Relaxed structures: Pd2AgZn

Superlattices of Pd2AgZn and Pd2AgHg were built with (110) interfaces. Each has n planes of Zn and then n of Hg, and n was varied. Each stands free: its atoms and lattice relaxed, so the two kinds of layer share one in-plane lattice. The two pure crystals are given unstrained, in the same structure.

Pd2AgZn (P4/mmm), relaxed in SOGGA11 (VASP):
{"group": "P4/mmm", "cell": {"a": 2.99, "c": 7.065}, "sites": [["Ag", "1c", 0.5, 0.5, 0], ["Pd", "2g", 0, 0, 0.2765], ["Zn", "1d", 0.5, 0.5, 0.5]]}

Pd2AgZn (P4/mmm), relaxed in SCAN (VASP):
{"group": "P4/mmm", "cell": {"a": 2.943, "c": 6.851}, "sites": [["Ag", "1c", 0.5, 0.5, 0], ["Pd", "2g", 0, 0, 0.2774], ["Zn", "1d", 0.5, 0.5, 0.5]]}

Pd2AgZn (P4/mmm), relaxed in HSE12s (our DFT code):
{"group": "P4/mmm", "cell": {"a": 3.003, "c": 6.772}, "sites": [["Ag", "1c", 0.5, 0.5, 0], ["Pd", "2g", 0, 0, 0.2785], ["Zn", "1d", 0.5, 0.5, 0.5]]}

Pd4Ag2ZnHg (P4/mmm), 1 + 1 superlattice, relaxed in PBEsol (our DFT code):
{"group": "P4/mmm", "cell": {"a": 4.192, "c": 7.062}, "sites": [["Ag", "1a", 0, 0, 0], ["Ag", "1c", 0.5, 0.5, 0], ["Hg", "1d", 0.5, 0.5, 0.5], ["Pd", "4i", 0, 0.5, 0.2584], ["Zn", "1b", 0, 0, 0.5]]}

Pd4Ag2ZnHg (P4/mmm), 1 + 1 superlattice, relaxed in SOGGA11 (VASP):
{"group": "P4/mmm", "cell": {"a": 4.293, "c": 7.227}, "sites": [["Ag", "1a", 0, 0, 0], ["Ag", "1c", 0.5, 0.5, 0], ["Hg", "1d", 0.5, 0.5, 0.5], ["Pd", "4i", 0, 0.5, 0.2614], ["Zn", "1b", 0, 0, 0.5]]}

Pd4Ag2ZnHg (P4/mmm), 1 + 1 superlattice, relaxed in SCAN (VASP):
{"group": "P4/mmm", "cell": {"a": 4.215, "c": 7.111}, "sites": [["Ag", "1a", 0, 0, 0], ["Ag", "1c", 0.5, 0.5, 0], ["Hg", "1d", 0.5, 0.5, 0.5], ["Pd", "4i", 0, 0.5, 0.2591], ["Zn", "1b", 0, 0, 0.5]]}

Pd4Ag2ZnHg (P4/mmm), 1 + 1 superlattice, relaxed in HSE12s (our DFT code) (doubtful: it relaxed to a cell whose proportions differ from the given one's by over 8%):
{"group": "P4/mmm", "cell": {"a": 4.439, "c": 6.578}, "sites": [["Ag", "1a", 0, 0, 0], ["Ag", "1c", 0.5, 0.5, 0], ["Hg", "1d", 0.5, 0.5, 0.5], ["Pd", "4i", 0, 0.5, 0.2626], ["Zn", "1b", 0, 0, 0.5]]}

Pd4Ag2ZnHg (P4/mmm), 1 + 1 superlattice, relaxed in HSE06 (our DFT code) (doubtful: it relaxed to a cell whose proportions differ from the given one's by over 8%):
{"group": "P4/mmm", "cell": {"a": 4.415, "c": 6.634}, "sites": [["Ag", "1a", 0, 0, 0], ["Ag", "1c", 0.5, 0.5, 0], ["Hg", "1d", 0.5, 0.5, 0.5], ["Pd", "4i", 0, 0.5, 0.2619], ["Zn", "1b", 0, 0, 0.5]]}

Pd4Ag2ZnHg (Pmma), 2 + 2 superlattice, relaxed in PBEsol (our DFT code):
{"group": "Pmma", "cell": {"a": 4.221, "b": 6.949, "c": 8.449}, "sites": [["Ag", "2e", 0.25, 0, 0.1186], ["Ag", "2e", 0.25, 0, 0.6301], ["Hg", "2f", 0.25, 0.5, 0.6236], ["Pd", "4k", 0.25, 0.2506, 0.366], ["Pd", "4k", 0.25, 0.272, 0.8835], ["Zn", "2f", 0.25, 0.5, 0.1266]]}

Pd4Ag2ZnHg (Pmma), 2 + 2 superlattice, relaxed in SOGGA11 (VASP):
{"group": "Pmma", "cell": {"a": 4.311, "b": 7.154, "c": 8.64}, "sites": [["Ag", "2e", 0.25, 0, 0.1197], ["Ag", "2e", 0.25, 0, 0.6292], ["Hg", "2f", 0.25, 0.5, 0.6243], ["Pd", "4k", 0.25, 0.2544, 0.3661], ["Pd", "4k", 0.25, 0.2734, 0.8837], ["Zn", "2f", 0.25, 0.5, 0.1262]]}

Pd4Ag2ZnHg (Pmma), 2 + 2 superlattice, relaxed in HSE12s (our DFT code):
{"group": "Pmma", "cell": {"a": 4.383, "b": 6.741, "c": 8.756}, "sites": [["Ag", "2e", 0.25, 0, 0.1185], ["Ag", "2e", 0.25, 0, 0.6295], ["Hg", "2f", 0.25, 0.5, 0.6224], ["Pd", "4k", 0.25, 0.2546, 0.3648], ["Pd", "4k", 0.25, 0.276, 0.8838], ["Zn", "2f", 0.25, 0.5, 0.1269]]}

Pd4Ag2ZnHg (Pmma), 2 + 2 superlattice, relaxed in HSE06 (our DFT code):
{"group": "Pmma", "cell": {"a": 4.375, "b": 6.74, "c": 8.753}, "sites": [["Ag", "2e", 0.25, 0, 0.1186], ["Ag", "2e", 0.25, 0, 0.6296], ["Hg", "2f", 0.25, 0.5, 0.6226], ["Pd", "4k", 0.25, 0.2536, 0.3651], ["Pd", "4k", 0.25, 0.2753, 0.8837], ["Zn", "2f", 0.25, 0.5, 0.127]]}

Pd4Ag2ZnHg (Pmmm), 3 + 3 superlattice, relaxed in PBEsol (our DFT code):
{"group": "Pmmm", "cell": {"a": 4.226, "b": 6.953, "c": 12.636}, "sites": [["Ag", "1b", 0.5, 0, 0], ["Ag", "1c", 0, 0, 0.5], ["Ag", "2q", 0, 0, 0.1564], ["Ag", "2s", 0.5, 0, 0.3237], ["Hg", "1g", 0, 0.5, 0.5], ["Hg", "2t", 0.5, 0.5, 0.3327], ["Pd", "2m", 0, 0.2822, 0], ["Pd", "2p", 0.5, 0.241, 0.5], ["Pd", "4u", 0, 0.2503, 0.3248], ["Pd", "4v", 0.5, 0.2711, 0.1584], ["Zn", "1f", 0.5, 0.5, 0], ["Zn", "2r", 0, 0.5, 0.1666]]}

Pd4Ag2ZnHg (Pmmm), 3 + 3 superlattice, relaxed in SOGGA11 (VASP):
{"group": "Pmmm", "cell": {"a": 4.321, "b": 7.14, "c": 12.933}, "sites": [["Ag", "1b", 0.5, 0, 0], ["Ag", "1c", 0, 0, 0.5], ["Ag", "2q", 0, 0, 0.1577], ["Ag", "2s", 0.5, 0, 0.325], ["Hg", "1g", 0, 0.5, 0.5], ["Hg", "2t", 0.5, 0.5, 0.3324], ["Pd", "2m", 0, 0.2827, 0], ["Pd", "2p", 0.5, 0.2454, 0.5], ["Pd", "4u", 0, 0.2538, 0.3252], ["Pd", "4v", 0.5, 0.2726, 0.1588], ["Zn", "1f", 0.5, 0.5, 0], ["Zn", "2r", 0, 0.5, 0.1666]]}

Pd4Ag2ZnHg (Pmmm), 3 + 3 superlattice, relaxed in HSE12s (our DFT code):
{"group": "Pmmm", "cell": {"a": 4.402, "b": 6.701, "c": 13.154}, "sites": [["Ag", "1b", 0.5, 0, 0], ["Ag", "1c", 0, 0, 0.5], ["Ag", "2q", 0, 0, 0.1572], ["Ag", "2s", 0.5, 0, 0.3242], ["Hg", "1g", 0, 0.5, 0.5], ["Hg", "2t", 0.5, 0.5, 0.3332], ["Pd", "2m", 0, 0.2837, 0], ["Pd", "2p", 0.5, 0.2443, 0.5], ["Pd", "4u", 0, 0.255, 0.3243], ["Pd", "4v", 0.5, 0.2753, 0.1583], ["Zn", "1f", 0.5, 0.5, 0], ["Zn", "2r", 0, 0.5, 0.166]]}

Pd4Ag2ZnHg (Pmmm), 3 + 3 superlattice, relaxed in HSE06 (our DFT code):
{"group": "Pmmm", "cell": {"a": 4.401, "b": 6.683, "c": 13.15}, "sites": [["Ag", "1b", 0.5, 0, 0], ["Ag", "1c", 0, 0, 0.5], ["Ag", "2q", 0, 0, 0.1573], ["Ag", "2s", 0.5, 0, 0.3242], ["Hg", "1g", 0, 0.5, 0.5], ["Hg", "2t", 0.5, 0.5, 0.3332], ["Pd", "2m", 0, 0.283, 0], ["Pd", "2p", 0.5, 0.2432, 0.5], ["Pd", "4u", 0, 0.254, 0.3245], ["Pd", "4v", 0.5, 0.2744, 0.1584], ["Zn", "1f", 0.5, 0.5, 0], ["Zn", "2r", 0, 0.5, 0.1661]]}

Pd2AgHg (P4/mmm), relaxed in PBEsol (our DFT code):
{"group": "P4/mmm", "cell": {"a": 3.252, "c": 6.151}, "sites": [["Ag", "1c", 0.5, 0.5, 0], ["Hg", "1d", 0.5, 0.5, 0.5], ["Pd", "2g", 0, 0, 0.2472]]}

Pd2AgHg (P4/mmm), relaxed in SOGGA11 (VASP):
{"group": "P4/mmm", "cell": {"a": 3.328, "c": 6.293}, "sites": [["Ag", "1c", 0.5, 0.5, 0], ["Hg", "1d", 0.5, 0.5, 0.5], ["Pd", "2g", 0, 0, 0.2508]]}

Pd2AgHg (P4/mmm), relaxed in HSE12s (our DFT code):
{"group": "P4/mmm", "cell": {"a": 3.292, "c": 6.249}, "sites": [["Ag", "1c", 0.5, 0.5, 0], ["Hg", "1d", 0.5, 0.5, 0.5], ["Pd", "2g", 0, 0, 0.2508]]}

Pd2AgHg (P4/mmm), relaxed in HSE06 (our DFT code):
{"group": "P4/mmm", "cell": {"a": 3.285, "c": 6.265}, "sites": [["Ag", "1c", 0.5, 0.5, 0], ["Hg", "1d", 0.5, 0.5, 0.5], ["Pd", "2g", 0, 0, 0.2499]]}
